Crystal record: Li8In4AlGaAs2 (C2/m)

This crystal was derived from Li4In2GaBi (R-3m; itself made from Li2InPb by substitution) by replacing Bi by As, then replacing 50% of the Ga by Al in an ordered pattern.

The geometry is from PBEsol (GPAW, 550 eV cutoff) under symmetry constraints. Values from the machine-learned potential MACE-MPA-0 follow a separate relaxation.

Computing times, on virtual CPUs of a shared server
Method | k-points | One run
PBEsol (GPAW) | 10×6×10 | 5.8 min on 8 CPUs
MACE-MPA-0 | n/a | under 1 s on 1 CPU
One run is the wall time to compute the 16-atom cell from scratch, at fixed geometry with those k-points, plus any analysis of its bands, orbitals and charges, which differs between methods.

A machine-learned potential finds that this structure, once disturbed, distorts and gains at least 11 meV per atom. The density of states is a broadened average over interpolated bands, and can be 20% or more from the value at the Fermi level itself. The k-mesh alone changes the proportions of a cell here by 11.9%, so axial ratios and single lattice constants are uncertain by about that much.

Property | Method and value
Formation energy (eV/atom) | PBEsol gives −0.310, MACE-MPA-0 gives −0.302
Volume per atom (Å³) | PBEsol gives 17.29, MACE-MPA-0 gives 17.95
Density of states within 0.4 eV of E_F (states/eV per atom) | PBEsol gives 0.29

It has no band gap in PBEsol.

At 0 K, MACE-MPA-0 finds it unstable, with imaginary vibration at the zone centre (down to 33i cm⁻¹).

The crystal is monoclinic (C2/m). Its primitive cell in extended XYZ format, in Å:
16
Lattice="-2.295 0 3.975 6.9057 0.0138 3.987 -2.2873 7.5574 1.3294" pbc="T T T"
Li 2.33 0.815 6.645
Li -0.008 0.855 2.645
Li -2.262 2.64 3.994
Li 2.295 2.644 3.975
Li 4.629 4.934 5.323
Li -0.015 4.924 5.291
Li 0.026 6.709 2.665
Li 2.299 6.763 6.627
Al 2.314 3.789 6.636
Ga 0.009 3.782 2.655
In 4.597 2.182 5.304
In 0.039 2.124 5.322
In -2.316 5.44 3.963
In 2.327 5.396 3.994
As -2.27 7.54 1.34
As 2.288 0.024 3.971